Relaxed structures: Ba3PbO

In Ba3PbO, every Ba atom was replaced by Ca or Sr. Each began in the structure of Ba3PbO, and the atoms and the lattice relaxed within its symmetry.

Ba3PbO (Pm-3m), relaxed in PBEsol (Quantum ESPRESSO):
{"group": "Pm-3m", "cell": {"a": 5.427}, "sites": [["Ba", "3c", 0, 0.5, 0.5], ["O", "1b", 0.5, 0.5, 0.5], ["Pb", "1a", 0, 0, 0]]}

Sr3PbO (Pm-3m), relaxed in PBEsol (Quantum ESPRESSO):
{"group": "Pm-3m", "cell": {"a": 5.115}, "sites": [["O", "1b", 0.5, 0.5, 0.5], ["Pb", "1a", 0, 0, 0], ["Sr", "3c", 0, 0.5, 0.5]]}

Sr3PbO (Pm-3m), held on the lattice of Ba3PbO, relaxed in PBEsol (Quantum ESPRESSO):
{"group": "Pm-3m", "cell": {"a": 5.427}, "sites": [["O", "1b", 0.5, 0.5, 0.5], ["Pb", "1a", 0, 0, 0], ["Sr", "3c", 0, 0.5, 0.5]]}
